Relaxed structures from a DFT study of interstitial Cr in GaP (F-43m)

They can include metastable forms and reference structures, such as a clean host or a free molecule. Learned potentials proposed many of the starting structures, and made any amorphous part.

A periodic cell (CrGa64P64, charge +2, atomic moments summing to 3.2 μB), relaxed in r2SCAN:
129
Lattice="-10.904 0 10.904 0 10.904 10.904 -10.904 10.904 0" pbc="T T T"
Ga -2.731 2.727 0.006
Ga -5.411 5.41 0.043
Ga -0.057 0.081 0.058
Ga -8.182 8.178 0.103
Ga -2.726 0.006 2.725
Ga -5.446 2.727 2.721
Ga -0.007 2.727 2.731
Ga -8.171 5.441 2.74
Ga -2.726 5.444 2.726
Ga -10.904 8.177 2.737
Ga -5.447 8.167 2.74
Ga -8.18 10.9 2.739
P -4.088 4.081 4.088
P -6.814 6.808 4.093
P -9.541 9.535 4.091
P -12.267 12.259 4.089
Ga -5.394 0.082 5.393
Ga -8.175 2.738 5.448
Ga -2.72 2.728 5.445
Ga -0.041 5.411 5.408
Ga -2.74 8.168 5.446
Ga -8.183 13.612 5.447
Ga -5.451 5.447 5.451
Ga -13.619 8.177 5.452
Ga -8.178 8.174 5.455
Ga -10.904 10.899 5.452
Ga -5.452 10.899 5.452
P -6.815 4.085 6.815
P -9.542 6.809 6.814
P -4.093 6.808 6.814
P -12.265 9.535 6.815
P -6.813 9.536 6.813
P -14.981 12.273 6.828
P -9.541 12.257 6.815
P -12.268 14.984 6.821
Ga -8.179 0.112 8.177
Ga -10.908 2.738 8.18
Ga -5.449 2.738 8.175
Ga -13.616 5.441 8.185
Ga -2.74 5.441 8.171
Ga -8.178 5.452 8.178
Ga -16.254 8.178 8.174
Ga -10.901 8.174 8.178
Ga -5.455 8.174 8.177
Ga -0.103 8.18 8.183
Ga -13.617 10.9 8.176
Ga -8.178 10.895 8.178
Ga -2.739 10.9 8.179
Ga -10.908 13.612 8.173
Ga -5.447 13.612 8.183
Ga -8.177 16.245 8.178
P -9.541 4.085 9.541
P -12.264 6.808 9.541
P -6.814 6.809 9.541
P -9.543 9.537 9.543
P -4.09 9.535 9.54
P -12.27 12.262 9.544
P -6.815 12.257 9.541
P -14.992 14.986 9.545
P -14.975 9.546 9.557
P -17.704 12.274 9.556
P -9.555 14.963 9.556
P -12.286 17.694 9.55
Ga -8.181 2.738 10.907
Ga -10.906 5.447 10.905
Ga -5.452 5.451 10.904
Ga -13.617 8.167 10.909
Ga -8.178 8.174 10.9
Ga -2.737 8.177 10.904
Ga -16.35 10.9 10.91
Ga -10.905 10.899 10.904
Ga -5.452 10.899 10.903
Ga -13.63 13.626 10.907
Ga -8.173 13.612 10.909
Ga -10.905 16.347 10.906
P -12.268 4.08 12.268
P -14.987 6.814 12.273
P -9.541 6.808 12.263
P -17.703 9.546 12.286
P -12.269 9.537 12.268
P -6.815 9.535 12.265
P -20.432 12.273 12.279
P -14.994 12.261 12.266
P -9.544 12.262 12.27
P -4.089 12.259 12.267
P -17.715 14.986 12.267
P -12.266 14.989 12.265
P -6.821 14.983 12.27
P -14.99 17.713 12.27
P -9.55 17.695 12.286
P -12.266 20.43 12.267
Ga -8.185 5.441 13.614
Ga -10.91 8.167 13.615
Ga -5.452 8.177 13.618
Ga -13.63 10.902 13.629
Ga -8.176 10.9 13.616
Ga -16.353 13.626 13.629
Ga -10.907 13.626 13.63
Ga -13.63 16.349 13.63
P -12.273 6.815 14.987
P -14.991 9.538 14.991
P -9.558 9.546 14.974
P -17.716 12.262 14.99
P -12.267 12.261 14.993
P -6.828 12.273 14.981
P -20.439 14.983 14.99
P -14.994 14.989 14.994
P -9.545 14.986 14.992
P -17.71 17.694 14.973
P -12.27 17.713 14.99
P -14.993 20.43 14.993
Ga -8.172 8.18 16.251
Ga -10.911 10.901 16.349
Ga -13.63 13.626 16.353
Ga -16.354 16.346 16.354
Ga -10.905 16.354 16.355
P -12.285 9.546 17.702
P -14.99 12.262 17.716
P -9.557 12.275 17.703
P -17.704 14.963 17.705
P -12.268 14.987 17.715
P -20.456 17.677 17.707
P -14.973 17.695 17.709
P -17.678 20.457 17.678
Cr -19.082 19.136 19.077
P -12.278 12.272 20.432
P -14.991 14.983 20.439
P -17.707 17.678 20.458
P -20.484 20.455 20.485

A periodic cell (CrGa64P64, atomic moments summing to 3.3 μB), relaxed in r2SCAN:
129
Lattice="-10.904 0 10.904 0 10.904 10.904 -10.904 10.904 0" pbc="T T T"
Ga -2.715 0 2.718
Ga -5.421 2.724 2.7
Ga -0.001 2.732 2.73
Ga -2.733 5.461 2.739
Ga -10.894 8.176 2.723
P -4.095 4.091 4.093
P -6.822 6.821 4.082
P -9.538 9.546 4.088
P -12.266 12.269 4.087
Ga -2.722 2.732 5.448
Ga -5.446 5.475 5.433
Ga -13.618 8.172 5.445
Ga -16.335 10.897 5.44
Ga -10.903 10.908 5.45
Ga -10.893 5.439 5.463
Ga -8.176 8.186 5.451
P -6.824 4.094 6.786
P -9.537 6.822 6.814
P -4.089 6.817 6.812
P -12.265 9.544 6.811
P -6.806 9.542 6.815
P -14.982 12.264 6.808
P -9.537 12.268 6.811
P -12.263 14.993 6.815
Ga -10.914 2.725 8.238
Cr -8.371 2.694 8.155
Ga -8.176 5.521 8.223
Ga -2.723 5.454 8.172
Ga -10.902 8.185 8.176
Ga -5.436 8.188 8.18
Ga 0 8.177 8.174
Ga -13.624 10.904 8.179
Ga -8.17 10.908 8.174
Ga -2.727 10.909 8.185
Ga -16.324 13.634 8.168
Ga -10.898 13.631 8.177
P -12.285 6.835 9.529
P -14.995 9.544 9.537
P -9.535 9.543 9.535
P -4.082 9.547 9.547
P -17.717 12.25 9.542
P -12.261 12.267 9.54
P -6.807 12.268 9.538
P -14.986 14.994 9.54
P -9.537 14.996 9.54
P -12.263 17.716 9.536
P -9.552 4.221 9.648
P -6.786 6.834 9.553
Ga -10.894 0.007 10.894
Ga -13.634 8.189 10.905
Ga -8.179 8.179 10.902
Ga -16.343 10.888 10.92
Ga -10.899 10.903 10.902
Ga -5.45 10.905 10.906
Ga -13.624 13.629 10.902
Ga -8.169 13.633 10.899
Ga -16.342 16.36 10.903
Ga -10.901 16.358 10.902
Ga -13.618 19.087 10.901
Ga -10.979 5.506 10.951
Ga -19.08 13.674 10.954
P -12.289 4.086 12.285
P -14.995 6.818 12.266
P -9.547 6.824 12.273
P -17.725 9.541 12.267
P -12.266 9.546 12.269
P -6.813 9.535 12.264
P -20.444 12.276 12.267
P -14.993 12.271 12.264
P -9.535 12.27 12.262
P -4.071 12.265 12.253
P -17.694 15.01 12.281
P -12.263 14.995 12.262
P -6.805 14.994 12.264
P -14.979 17.722 12.263
P -9.533 17.72 12.259
P -12.25 20.447 12.264
Ga -8.18 5.457 13.628
Ga -16.353 8.182 13.63
Ga -10.895 8.187 13.633
Ga -19.082 10.911 13.629
Ga -13.631 10.909 13.626
Ga -8.176 10.899 13.622
Ga -16.344 13.635 13.638
Ga -10.902 13.631 13.623
Ga -13.621 16.359 13.63
Ga -8.174 16.357 13.621
Ga -16.348 19.081 13.626
P -6.757 12.243 14.94
P -12.261 6.822 14.993
P -14.992 9.546 14.993
P -9.542 9.545 14.992
P -17.714 12.27 14.989
P -12.278 12.28 14.981
P -20.441 14.994 14.993
P -14.982 15 14.997
P -9.538 14.998 14.976
P -17.718 17.721 14.985
P -12.248 17.711 14.994
P -14.976 20.44 14.985
Ga -8.147 13.581 16.223
Ga -8.177 8.176 16.348
Ga -10.952 10.879 16.32
Ga -10.902 5.454 16.354
Ga -13.628 8.178 16.353
Ga -16.352 10.911 16.357
Ga -19.076 13.633 16.355
Ga -13.621 13.639 16.365
Ga -16.353 16.362 16.351
P -9.479 12.172 17.572
P -12.278 9.537 17.728
P -14.984 12.27 17.72
P -17.713 14.997 17.716
P -12.246 14.981 17.74
P -20.442 17.719 17.717
P -14.977 17.712 17.71
P -17.679 20.413 17.695
Ga -19.063 21.722 19.034
Ga -16.351 13.633 19.079
Ga -13.622 16.348 19.074
Ga -19.077 16.358 19.08
Ga -16.337 19.067 19.075
P -14.984 14.994 20.44
P -17.712 17.721 20.44
P -20.441 20.442 20.436
P -12.274 12.268 20.457
Ga -13.631 13.628 21.801
Ga -16.351 16.356 21.801
Ga -19.079 19.083 21.799

A periodic cell (CrGa64P64, charge -1, atomic moments summing to 2.9 μB), relaxed in r2SCAN:
129
Lattice="-10.904 0 10.904 0 10.904 10.904 -10.904 10.904 0" pbc="T T T"
Ga -0.036 0.041 0.036
Ga -8.213 8.183 0.051
Ga -2.725 -0.001 2.726
Ga -5.454 8.178 2.726
Ga -8.179 10.9 2.725
P -4.086 4.092 4.085
P -6.818 6.813 4.089
P -9.543 9.54 4.087
P -12.265 12.273 4.09
Ga -5.415 0.042 5.413
Ga -10.904 10.905 5.45
Ga -8.18 2.719 5.46
Ga -2.716 2.736 5.454
Ga -5.451 5.45 5.45
Ga -8.181 8.178 5.451
Ga -2.728 8.178 5.454
Ga -5.452 10.902 5.451
P -6.815 4.089 6.815
P -9.541 6.814 6.815
P -4.089 6.812 6.818
P -12.267 9.54 6.81
P -6.816 9.539 6.815
P -14.98 12.281 6.817
P -9.54 12.268 6.814
P -12.258 15 6.82
Ga -16.297 8.184 8.142
Ga -10.894 2.718 8.175
Ga -5.458 2.721 8.179
Ga -8.178 5.45 8.178
Ga -10.905 8.179 8.175
Ga -5.451 8.179 8.18
Ga -0.053 8.184 8.213
Ga -13.628 10.901 8.175
Ga -8.178 10.904 8.177
Ga -2.726 10.901 8.179
Ga -10.908 13.624 8.181
Ga -13.631 16.349 8.183
Ga -8.178 16.259 8.177
P -9.54 4.088 9.54
P -12.265 6.812 9.537
P -6.814 6.814 9.54
P -14.987 9.542 9.536
P -9.539 9.539 9.539
P -4.087 9.54 9.543
P -17.723 12.251 9.531
P -12.271 12.263 9.542
P -6.814 12.267 9.54
P -14.999 14.988 9.54
P -9.552 14.973 9.553
P -12.276 17.706 9.555
Ga -8.174 2.72 10.894
Ga -16.355 5.455 10.904
Ga -10.904 5.45 10.904
Ga -13.627 8.178 10.901
Ga -8.175 8.179 10.904
Ga -16.363 10.893 10.894
Ga -10.904 10.902 10.902
Ga -5.45 10.905 10.904
Ga -13.634 13.628 10.904
Ga -8.181 13.623 10.909
Ga -10.908 16.346 10.908
Ga -16.354 16.353 10.904
Ga -13.629 19.077 10.906
P -12.27 4.092 12.269
P -14.992 6.822 12.266
P -9.536 6.812 12.265
P -17.723 9.54 12.268
P -12.264 9.54 12.265
P -6.81 9.54 12.267
P -20.441 12.282 12.277
P -14.996 12.258 12.262
P -9.544 12.261 12.271
P -4.09 12.273 12.266
P -17.717 14.987 12.258
P -12.272 14.987 12.271
P -6.821 14.999 12.259
P -14.993 17.721 12.266
P -9.554 17.706 12.276
P -12.274 20.445 12.274
Ga -10.901 2.736 13.638
Ga -13.63 5.46 13.628
Ga -10.9 8.177 13.628
Ga -13.629 10.903 13.629
Ga -8.175 10.9 13.629
Ga -16.354 13.627 13.624
Ga -10.905 13.627 13.634
Ga -5.455 13.64 13.62
Ga -19.075 16.348 13.626
Ga -8.183 16.349 13.632
Ga -13.63 16.357 13.629
Ga -16.353 19.077 13.631
Ga -10.906 19.077 13.628
P -12.268 6.821 14.991
P -14.994 9.541 14.993
P -9.536 9.54 14.99
P -17.715 12.262 14.987
P -12.26 12.257 14.998
P -6.818 12.281 14.98
P -20.438 14.999 14.999
P -14.986 14.986 14.987
P -9.541 14.987 15
P -17.704 17.704 14.983
P -12.266 17.721 14.991
P -14.984 20.445 14.984
Ga -8.138 8.184 16.303
Ga -19.077 13.624 16.35
Ga -10.906 5.454 16.352
Ga -10.893 10.893 16.366
Ga -13.624 13.627 16.355
Ga -16.35 16.344 16.351
Ga -10.905 16.354 16.354
Ga -13.63 19.077 16.351
P -17.632 20.467 17.634
P -12.271 9.541 17.722
P -9.527 12.246 17.731
P -14.988 12.262 17.716
P -17.706 14.973 17.706
P -12.258 14.987 17.718
P -20.439 17.695 17.726
P -14.981 17.705 17.703
Ga -16.35 13.624 19.078
Ga -13.626 16.349 19.075
Cr -19.075 19.098 19.083
Ga -19.074 21.763 19.087
P -12.278 12.281 20.441
P -14.999 15 20.438
P -17.723 17.699 20.432
P -20.529 20.467 20.526
Ga -13.64 13.64 21.805

A periodic cell (CrGa64P64, charge +1, atomic moments summing to 3.8 μB), relaxed in r2SCAN:
129
Lattice="-10.904 0 10.904 0 10.904 10.904 -10.904 10.904 0" pbc="T T T"
Ga -0.045 0.049 0.044
Ga -2.726 2.727 0.003
Ga -5.404 5.407 0.048
Ga -8.177 8.179 0.079
Ga -2.726 0.004 2.725
Ga -5.449 2.728 2.725
Ga -0.003 2.727 2.726
Ga -8.176 5.451 2.734
Ga -2.726 5.45 2.726
Ga -10.906 8.181 2.733
Ga -5.45 8.177 2.734
Ga -8.18 10.908 2.734
P -4.088 4.089 4.088
P -6.814 6.815 4.09
P -9.541 9.542 4.09
P -12.267 12.268 4.088
Ga -5.405 0.051 5.404
Ga -8.177 2.736 5.449
Ga -2.725 2.727 5.449
Ga -0.048 5.409 5.404
Ga -13.623 8.181 5.45
Ga -2.734 8.178 5.449
Ga -8.181 13.624 5.45
Ga -10.905 5.453 5.452
Ga -5.451 5.452 5.45
Ga -8.178 8.179 5.454
Ga -10.905 10.906 5.451
P -6.814 4.091 6.814
P -9.542 6.815 6.814
P -4.09 6.815 6.814
P -12.266 9.542 6.815
P -6.814 9.543 6.814
P -14.985 12.275 6.821
P -9.541 12.267 6.815
P -12.273 14.988 6.82
Ga -8.178 0.082 8.177
Ga -10.907 2.736 8.179
Ga -5.45 2.736 8.176
Ga -13.623 5.451 8.18
Ga -8.178 5.454 8.178
Ga -2.734 5.452 8.175
Ga -16.277 8.18 8.178
Ga -10.902 8.179 8.178
Ga -5.454 8.179 8.178
Ga -0.078 8.18 8.177
Ga -13.622 10.908 8.176
Ga -8.178 10.904 8.178
Ga -2.734 10.908 8.179
Ga -10.906 13.624 8.175
Ga -5.45 13.624 8.18
Ga -8.178 16.28 8.178
P -9.542 4.091 9.541
P -12.266 6.815 9.542
P -6.814 6.815 9.542
P -9.542 9.543 9.542
P -4.09 9.543 9.541
P -12.268 12.27 9.541
P -6.815 12.267 9.541
P -14.992 14.994 9.542
P -14.98 9.553 9.553
P -17.707 12.281 9.552
P -9.551 14.981 9.551
P -12.279 17.709 9.551
Ga -8.18 2.736 10.906
Ga -10.906 5.452 10.905
Ga -5.452 5.453 10.904
Ga -13.622 8.177 10.906
Ga -8.178 8.179 10.902
Ga -2.734 8.181 10.905
Ga -16.353 10.908 10.907
Ga -10.905 10.906 10.904
Ga -5.451 10.906 10.905
Ga -13.63 13.632 10.905
Ga -8.176 13.624 10.906
Ga -10.905 16.356 10.905
P -12.268 4.089 12.268
P -14.985 6.821 12.275
P -9.542 6.815 12.266
P -12.268 9.543 12.267
P -6.815 9.543 12.266
P -17.707 9.553 12.281
P -20.439 12.274 12.273
P -14.993 12.269 12.267
P -9.542 12.269 12.267
P -4.088 12.268 12.268
P -17.718 14.993 12.268
P -12.266 14.996 12.266
P -6.82 14.987 12.274
P -14.992 17.72 12.268
P -9.551 17.709 12.28
P -12.273 20.441 12.273
Ga -8.181 5.451 13.622
Ga -10.907 8.177 13.621
Ga -5.45 8.181 13.622
Ga -13.63 10.906 13.63
Ga -8.177 10.908 13.621
Ga -16.355 13.632 13.63
Ga -10.905 13.632 13.629
Ga -13.63 16.357 13.63
P -12.274 6.822 14.985
P -14.992 9.543 14.992
P -9.553 9.553 14.979
P -17.718 12.27 14.992
P -12.268 12.269 14.992
P -6.821 12.276 14.985
P -20.44 14.988 14.986
P -14.994 14.995 14.994
P -9.542 14.993 14.992
P -17.709 17.709 14.98
P -12.268 17.72 14.992
P -14.986 20.441 14.986
Ga -8.178 8.18 16.275
Ga -16.356 10.906 16.355
Ga -10.908 10.908 16.352
Ga -13.631 13.632 16.355
Ga -16.355 16.355 16.354
P -12.28 9.553 17.707
P -14.992 12.269 17.718
P -9.553 12.28 17.707
P -17.709 14.98 17.709
P -12.268 14.993 17.718
P -20.485 17.681 17.678
P -14.98 17.709 17.709
P -17.679 20.488 17.677
Cr -19.075 19.082 19.08
P -12.274 12.275 20.439
P -14.986 14.987 20.44
P -17.677 17.679 20.487
P -20.483 20.485 20.483

A periodic cell (CrGa64P64, atomic moments summing to 3.3 μB), relaxed in r2SCAN:
129
Lattice="-10.904 0 10.904 0 10.904 10.904 -10.904 10.904 0" pbc="T T T"
Ga -2.724 0.001 2.726
Ga -5.45 2.723 2.725
Ga -2.727 5.445 2.728
Ga -8.175 5.452 2.727
Ga -10.905 8.177 2.725
Ga -5.454 8.179 2.728
Ga -8.177 10.899 2.726
Ga -10.901 13.626 2.731
P -4.09 4.085 4.09
P -6.811 6.813 4.09
P -9.541 9.539 4.09
P -12.262 12.262 4.09
Ga -8.172 8.18 5.447
Ga -8.175 2.723 5.451
Ga -5.449 5.451 5.453
Ga -13.626 8.18 5.451
Ga -2.724 8.175 5.455
Ga -10.9 10.904 5.451
Ga -13.625 13.629 5.45
Ga -10.905 16.348 5.456
P -6.812 4.085 6.813
P -9.531 6.809 6.81
P -4.087 6.817 6.813
P -12.266 9.545 6.815
P -6.806 9.539 6.812
P -14.996 12.268 6.81
P -9.541 12.273 6.812
P -12.268 14.991 6.819
Ga -10.896 8.187 8.146
Ga -8.129 10.942 8.148
Ga -8.173 5.445 8.174
Ga -2.725 5.452 8.177
Ga -16.355 8.18 8.178
Ga -5.446 8.176 8.175
Ga -19.079 10.904 8.179
Ga -13.632 10.904 8.172
Ga -2.721 10.9 8.179
Ga -16.355 13.629 8.18
Ga -10.905 13.632 8.177
Ga -8.178 16.356 8.182
Ga -10.903 19.08 8.178
P -9.525 4.066 9.526
P -12.274 6.765 9.528
P -6.79 6.794 9.521
P -14.991 9.547 9.538
P -4.088 9.539 9.541
P -9.458 9.563 9.503
P -17.716 12.263 9.544
P -12.277 12.267 9.53
P -14.987 14.989 9.539
P -9.541 14.989 9.541
P -12.265 17.716 9.541
P -6.802 12.274 9.551
Ga -10.897 5.356 10.905
Ga -13.656 8.188 10.905
Cr -10.851 8.184 10.949
Ga -8.072 8.174 10.885
Ga -16.356 10.903 10.905
Ga -10.928 10.917 10.883
Ga -5.445 10.902 10.906
Ga -19.075 13.624 10.907
Ga -13.627 13.632 10.902
Ga -8.178 13.631 10.906
Ga -2.724 13.625 10.904
Ga -16.348 16.347 10.902
Ga -10.902 16.355 10.903
Ga -5.453 16.354 10.905
Ga -13.628 19.081 10.903
Ga -10.903 21.805 10.903
P -12.276 4.07 12.279
P -14.993 6.81 12.272
P -9.512 6.78 12.28
P -17.717 9.539 12.265
P -12.31 9.572 12.342
P -6.797 9.551 12.276
P -20.444 12.264 12.268
P -14.995 12.273 12.266
P -9.543 12.256 12.259
P -4.085 12.266 12.266
P -17.715 14.992 12.263
P -12.263 14.988 12.265
P -6.813 14.991 12.27
P -14.991 17.716 12.267
P -9.539 17.718 12.267
P -12.267 20.444 12.267
Ga -8.178 10.903 13.628
Ga -16.358 13.633 13.631
Ga -10.898 13.629 13.626
Ga -13.623 16.355 13.627
Ga -16.349 19.082 13.632
Ga -10.927 8.179 13.716
Ga -13.661 10.945 13.68
Ga -19.054 16.337 13.656
P -12.282 6.797 15.009
P -14.997 9.537 15
P -9.532 9.547 15.003
P -17.721 12.268 14.99
P -12.255 12.275 15.003
P -6.813 12.264 14.991
P -20.448 14.992 14.995
P -14.991 14.997 14.992
P -9.535 14.99 14.991
P -17.71 17.727 14.999
P -12.265 17.718 14.996
P -14.986 20.444 14.992
Ga -16.357 10.906 16.354
Ga -10.899 10.902 16.36
Ga -19.08 13.633 16.353
Ga -13.631 13.632 16.355
Ga -16.355 16.358 16.356
Ga -10.901 16.352 16.352
Ga -19.078 19.082 16.36
Ga -16.355 21.803 16.353
P -12.262 9.538 17.717
P -14.99 12.266 17.722
P -9.536 12.265 17.719
P -17.719 14.997 17.719
P -12.261 14.988 17.718
P -20.444 17.715 17.718
P -14.993 17.724 17.716
P -17.718 20.444 17.722
Ga -16.356 13.633 19.08
Ga -10.902 13.623 19.079
Ga -13.653 16.327 19.055
P -12.265 12.266 20.445
P -14.992 14.989 20.449
P -17.714 17.718 20.445
P -20.443 20.444 20.444
Ga -19.081 19.081 21.806

A periodic cell (CrGa27P27, charge +1, atomic moments summing to 3.8 μB), relaxed in r2SCAN:
55
Lattice="-8.178 0 8.178 0 8.178 8.178 -8.178 8.178 0" pbc="T T T"
Ga -5.453 2.731 2.722
Ga -10.904 8.179 2.729
Ga -2.763 5.494 2.763
Ga -5.415 8.146 2.761
Ga -8.177 10.909 2.8
P -4.086 4.081 4.09
P -6.822 6.816 4.087
P -9.549 9.533 4.101
Ga -10.907 5.459 5.448
Ga -5.415 5.495 5.415
Ga -2.762 8.145 5.416
Ga -5.453 0.004 5.453
Ga -8.172 8.185 5.456
Ga -10.899 10.91 5.458
Ga -5.455 10.902 5.457
Ga -8.181 13.628 5.459
P -6.778 4.133 6.78
P -9.553 6.828 6.803
P -4.086 6.815 6.825
P -12.254 9.531 6.808
P -6.813 9.542 6.818
P -9.537 12.266 6.819
Cr -8.179 2.733 8.167
Ga -8.177 5.537 8.18
Ga -10.898 8.186 8.184
Ga -5.453 8.185 8.175
Ga -13.555 10.909 8.175
Ga -8.176 10.906 8.18
Ga -2.796 10.91 8.181
Ga -10.898 13.628 8.174
Ga -5.457 13.627 8.182
Ga -8.175 16.29 8.176
P -12.267 6.815 9.532
P -9.538 9.544 9.544
P -6.814 12.266 9.544
P -9.547 14.986 9.549
P -9.571 4.131 9.579
P -6.8 6.827 9.556
P -14.956 9.511 9.578
P -4.095 9.533 9.552
P -12.255 12.28 9.553
Ga -8.182 8.183 10.901
Ga -10.901 10.902 10.901
Ga -13.625 13.637 10.911
Ga -8.175 13.629 10.899
P -9.532 6.814 12.27
P -12.267 9.548 12.268
P -6.804 9.532 12.255
P -14.98 12.28 12.281
P -9.55 12.279 12.257
P -12.267 15 12.271
Ga -8.174 10.906 13.554
P -9.577 9.507 14.956
P -12.276 12.279 14.983
P -14.982 14.982 14.986

A periodic cell (CrGa27P27, charge +2, net moment 4 μB), relaxed in HSE06:
55
Lattice="-8.178 0 8.178 0 8.178 8.178 -8.178 8.178 0" pbc="T T T"
Ga -2.691 2.694 0.041
Ga -0.061 0.088 0.065
Ga -5.46 5.455 0.112
Ga -2.665 0.088 2.668
Ga -5.448 2.739 2.738
Ga -0.037 2.696 2.691
Ga -2.738 5.438 2.739
Ga -8.165 5.453 2.744
Ga -5.456 8.156 2.742
P -4.095 4.087 4.097
P -6.811 6.805 4.099
P -9.531 9.544 4.122
Ga -2.737 2.739 5.45
Ga -10.799 5.454 5.449
Ga -5.456 0.14 5.453
Ga -8.171 2.739 5.461
Ga -5.453 5.447 5.455
Ga -0.111 5.458 5.463
Ga -8.168 8.158 5.454
Ga -2.739 8.157 5.457
Ga -5.451 10.788 5.455
P -6.811 4.088 6.812
P -9.528 6.82 6.837
P -4.096 6.805 6.813
P -6.831 9.515 6.833
P -12.247 9.551 6.841
P -9.556 12.245 6.835
Ga -5.46 2.739 8.17
Ga -8.17 5.437 8.17
Ga -2.741 5.453 8.166
Ga -10.897 8.174 8.189
Ga -5.451 8.158 8.169
Ga -8.181 10.893 8.182
P -9.543 4.101 9.545
P -6.837 6.822 9.529
P -9.545 9.541 9.544
P -4.118 9.542 9.535
P -12.252 12.245 9.529
P -9.541 14.963 9.544
P -12.249 6.822 9.559
P -14.964 9.543 9.556
P -6.833 12.246 9.558
Ga -5.444 5.459 10.795
Ga -8.19 8.177 10.895
Ga -10.905 10.894 10.906
P -9.556 6.823 12.249
P -6.841 9.553 12.246
P -12.228 15.005 12.233
P -12.252 9.513 12.255
P -15.001 12.225 12.263
P -9.528 12.245 12.254
Cr -13.635 13.703 13.629
P -9.553 9.542 14.968
P -12.259 12.226 15.006
P -15.031 15.004 15.036

A periodic cell (CrGa27P27, charge +1, net moment 5 μB), relaxed in HSE06:
55
Lattice="-8.178 0 8.178 0 8.178 8.178 -8.178 8.178 0" pbc="T T T"
Ga -0.043 0.042 0.045
Ga -2.684 2.684 0.046
Ga -5.453 5.451 0.077
Ga -2.685 0.042 2.687
Ga -5.449 2.73 2.732
Ga -0.043 2.685 2.688
Ga -2.735 5.446 2.735
Ga -8.174 5.453 2.736
Ga -5.456 8.17 2.737
P -4.092 4.086 4.094
P -6.814 6.809 4.095
P -9.539 9.537 4.105
Ga -5.455 0.08 5.452
Ga -8.177 2.73 5.459
Ga -2.731 2.73 5.452
Ga -5.454 5.449 5.455
Ga -10.833 5.451 5.455
Ga -0.074 5.454 5.453
Ga -8.172 8.17 5.453
Ga -2.734 8.171 5.457
Ga -5.453 10.835 5.455
P -6.815 4.086 6.816
P -9.532 6.825 6.83
P -4.092 6.81 6.816
P -6.825 9.529 6.828
P -12.258 9.551 6.829
P -9.55 12.256 6.827
Ga -5.458 2.73 8.177
Ga -8.175 5.447 8.173
Ga -2.732 5.455 8.175
Ga -10.903 8.181 8.184
Ga -5.45 8.17 8.173
Ga -8.181 10.901 8.182
P -9.542 4.099 9.545
P -6.83 6.825 9.53
P -14.982 9.536 9.548
P -9.543 9.542 9.544
P -4.101 9.537 9.541
P -12.259 12.256 9.534
P -9.54 14.979 9.546
P -12.257 6.825 9.556
P -6.826 12.255 9.554
Ga -5.455 5.454 10.832
Ga -8.184 8.181 10.903
Ga -10.905 10.901 10.905
P -15.034 12.226 12.229
P -12.228 15.035 12.228
P -9.555 6.825 12.256
P -12.259 9.529 12.262
P -6.83 9.554 12.256
P -9.533 12.255 12.26
Cr -13.628 13.641 13.634
P -9.545 9.537 14.985
P -12.227 12.224 15.039
P -15.034 15.034 15.037

A periodic cell (CrGa27P27, net moment 4 μB), relaxed in HSE06:
55
Lattice="-8.178 0 8.178 0 8.178 8.178 -8.178 8.178 0" pbc="T T T"
Ga -2.746 2.689 0.083
Ga -5.468 8.151 2.735
Ga -0.022 2.75 2.765
Ga -2.831 5.476 2.773
P -4.142 4.058 4.115
P -6.856 6.806 4.085
P -9.56 9.538 4.087
Ga -0.023 5.434 5.44
Ga -5.483 5.46 5.443
Ga -2.792 8.13 5.421
Ga -2.748 2.713 5.457
Ga -8.202 8.178 5.454
Ga -5.449 10.897 5.474
P -6.85 4.077 6.779
P -9.557 6.803 6.809
P -4.123 6.793 6.829
P -12.284 9.512 6.804
P -6.825 9.525 6.815
P -9.553 12.246 6.81
Ga -8.186 16.26 8.125
Cr -8.392 2.68 8.152
Ga -2.745 5.426 8.17
Ga -8.195 5.511 8.22
Ga -10.919 8.165 8.175
Ga -5.462 8.177 8.191
Ga -13.619 10.89 8.161
Ga -8.193 10.884 8.176
Ga -5.448 13.582 8.169
P -12.306 6.815 9.524
P -15.014 9.504 9.538
P -9.555 9.518 9.539
P -12.282 12.246 9.539
P -6.831 12.249 9.533
P -9.557 14.971 9.522
P -9.57 4.217 9.64
P -6.801 6.811 9.56
P -4.107 9.523 9.568
Ga -8.206 8.146 10.903
Ga -10.921 10.88 10.896
Ga -5.467 10.884 10.886
Ga -13.63 13.614 10.91
Ga -8.198 13.613 10.884
Ga -10.903 16.342 10.895
P -6.785 9.484 12.22
P -9.555 12.25 12.246
P -9.577 6.792 12.267
P -12.301 9.53 12.259
P -14.985 12.257 12.284
P -12.254 14.965 12.267
Ga -8.164 10.827 13.489
Ga -10.903 13.595 13.638
Ga -13.631 16.317 13.619
P -9.504 9.44 14.835
P -12.235 12.225 15.019
P -14.974 14.935 14.976

A periodic cell (CrGa27P27, charge -1, net moment 3 μB), relaxed in HSE06:
55
Lattice="-8.178 0 8.178 0 8.178 8.178 -8.178 8.178 0" pbc="T T T"
Ga -0.03 0.048 0.029
Ga -2.68 0.05 2.679
P -4.08 4.078 4.081
P -6.806 6.8 4.075
P -9.513 9.554 4.094
Ga -10.842 5.449 5.401
Ga -5.441 5.443 5.447
Ga -8.168 8.162 5.443
Ga -5.438 10.787 5.442
Ga -10.902 10.89 5.454
Ga -8.212 13.628 5.487
P -6.802 4.072 6.806
P -9.53 6.801 6.799
P -4.071 6.802 6.814
P -12.261 9.508 6.797
P -6.815 9.51 6.821
P -9.533 12.243 6.819
Ga -8.164 5.449 8.165
Ga -10.902 8.149 8.16
Ga -5.443 8.157 8.177
Ga -13.603 10.888 8.159
Ga -8.172 10.881 8.177
Ga -10.884 13.612 8.178
Ga -5.487 13.627 8.207
P -9.528 4.091 9.527
P -12.264 6.795 9.528
P -6.8 6.793 9.539
P -9.527 9.504 9.534
P -14.967 9.552 9.544
P -4.094 9.553 9.516
P -12.239 12.242 9.53
P -6.814 12.243 9.538
P -9.532 14.989 9.534
Ga -8.162 2.731 10.894
Ga -10.895 5.447 10.893
Ga -13.619 8.159 10.888
Ga -8.155 8.15 10.909
Ga -10.883 10.88 10.892
Ga -5.454 10.885 10.907
Ga -13.57 13.626 10.856
Ga -8.173 13.612 10.885
P -12.239 9.505 12.244
P -9.519 12.244 12.246
P -12.16 15.023 12.168
P -9.529 6.796 12.261
P -6.79 9.505 12.274
P -14.971 12.23 12.276
Ga -10.885 8.16 13.623
Ga -8.157 10.884 13.61
Cr -13.617 13.628 13.624
Ga -13.612 16.289 13.627
P -9.548 9.556 14.975
P -12.271 12.243 14.957
P -15.078 15.028 15.072
Ga -10.907 10.914 16.341
